Relaxed structures: CdHg6Te7

One point defect at a time was put into CdHg6Te7: Hg vacancy (site 2 of 6); Cd-on-Hg antisite (site 4 of 6); Hg interstitial. The perfect cell has 28 atoms. Its lattice was held, and the atoms relaxed.

CdHg6Te7 (P1), relaxed in PBEsol:
28
Lattice="-7.6247 2.3025 0.0001 0 9.2101 0 1.3865 -4.605 -13.7279" pbc="T T T"
Te -1.386 -0.001 -13.235
Te -1.386 4.604 -13.235
Hg -2.083 -2.303 -11.767
Hg -2.083 2.302 -11.767
Te -4.857 2.302 -11.278
Te -4.857 6.907 -11.278
Hg -5.551 0 -9.808
Hg -5.551 4.605 -9.808
Te -0.699 -2.303 -9.312
Te -0.699 2.302 -9.312
Hg -1.39 0.001 -7.841
Hg -1.39 4.606 -7.841
Te -4.164 0 -7.354
Te -4.164 4.605 -7.354
Hg -4.85 2.303 -5.882
Hg -4.85 6.908 -5.882
Te -0.001 0 -5.385
Te -0.001 4.605 -5.385
Cd -0.686 2.303 -3.925
Cd -0.686 6.908 -3.925
Te -3.456 2.302 -3.432
Te -3.456 6.907 -3.432
Hg -4.152 4.605 -1.963
Hg -4.152 9.21 -1.963
Te -6.927 4.605 -1.476
Te -6.927 9.21 -1.476
Hg 0 0.001 -0.006
Hg 0 4.606 -0.006

A neutral Hg vacancy (site 2 of 6) in CdHg6Te7 (P1), 28-atom cell, relaxed in PBEsol:
27
Lattice="-7.6247 2.3025 0.0001 0 9.2101 0 1.3865 -4.605 -13.7279" pbc="T T T"
Te -1.5 4.583 -13.565
Te -1.379 0.002 -13.282
Hg -2.002 -2.438 -11.898
Hg -2.01 2.417 -11.866
Te -4.827 2.304 -11.327
Te -4.83 6.902 -11.338
Hg -5.53 -0.005 -9.826
Hg -5.52 4.605 -9.818
Te -0.71 -2.311 -9.357
Te -0.702 2.309 -9.339
Hg -1.428 -0.005 -7.822
Hg -1.398 4.607 -7.806
Te -4.208 -0.003 -7.312
Te -4.189 4.619 -7.291
Hg -4.802 2.319 -5.716
Hg -4.795 6.9 -5.678
Te -0.026 -0.006 -5.358
Te -0.03 4.623 -5.328
Cd -0.794 2.306 -3.862
Cd -0.764 6.913 -3.779
Te -3.543 2.098 -3.241
Te -3.529 7.143 -3.206
Hg -4.071 4.612 -2.16
Te -6.895 4.586 -1.461
Te -6.67 9.228 -1.531
Hg -0.003 4.705 -0.13
Hg -0.098 9.088 -0.064

A neutral Cd-on-Hg antisite (site 4 of 6) in CdHg6Te7 (P1), 28-atom cell, relaxed in PBEsol:
28
Lattice="-7.6247 2.3025 0.0001 0 9.2101 0 1.3865 -4.605 -13.7279" pbc="T T T"
Te -1.389 -0.001 -13.235
Te -1.389 4.605 -13.233
Hg -2.085 -2.303 -11.764
Hg -2.086 2.302 -11.766
Te -4.86 2.303 -11.28
Te -4.859 6.907 -11.277
Hg -5.549 0.001 -9.807
Hg -5.553 4.605 -9.808
Te -0.698 -2.301 -9.309
Te -0.702 2.301 -9.309
Cd -1.384 0 -7.842
Hg -1.388 4.606 -7.837
Te -4.155 -0.001 -7.356
Te -4.164 4.606 -7.355
Hg -4.846 2.302 -5.885
Hg -4.846 6.909 -5.881
Te -0.002 0 -5.392
Te 0.003 4.605 -5.383
Cd -0.686 2.3 -3.927
Cd -0.684 6.91 -3.926
Te -3.456 2.302 -3.434
Te -3.454 6.907 -3.431
Hg -4.154 4.605 -1.964
Hg -4.153 9.211 -1.962
Te -6.93 4.604 -1.477
Te -6.929 9.21 -1.475
Hg -0.003 0.001 -0.005
Hg -0.003 4.605 -0.008

A neutral Hg interstitial in CdHg6Te7 (P1), 28-atom cell, relaxed in PBEsol:
29
Lattice="-7.6247 2.3025 0.0001 0 9.2101 0 1.3865 -4.605 -13.7279" pbc="T T T"
Te -1.372 -0.013 -13.34
Te -1.377 4.667 -13.291
Hg -2.035 2.244 -11.898
Hg -2.188 -2.144 -11.779
Te -4.878 2.202 -11.325
Te -4.99 6.888 -11.278
Hg -2.783 4.607 -10.277
Hg -5.625 -0.037 -9.814
Hg -5.643 4.443 -9.714
Te -0.727 -2.2 -9.26
Te -0.719 2.329 -9.272
Hg -1.396 0.068 -7.772
Hg -1.357 4.713 -7.661
Te -4.189 0.031 -7.374
Te -4.202 4.59 -7.23
Hg -4.83 6.967 -5.9
Hg -4.904 2.261 -5.834
Te -0.035 -0.006 -5.33
Te 0.037 4.623 -5.29
Cd -0.72 2.297 -3.921
Cd -0.709 6.919 -3.868
Te -3.47 2.285 -3.43
Te -3.468 6.927 -3.446
Hg -4.191 4.611 -2.061
Hg -4.164 9.199 -1.963
Te -6.928 4.626 -1.515
Te -6.927 9.23 -1.461
Hg -0.014 0.052 -0.048
Hg -7.594 6.914 -0.036
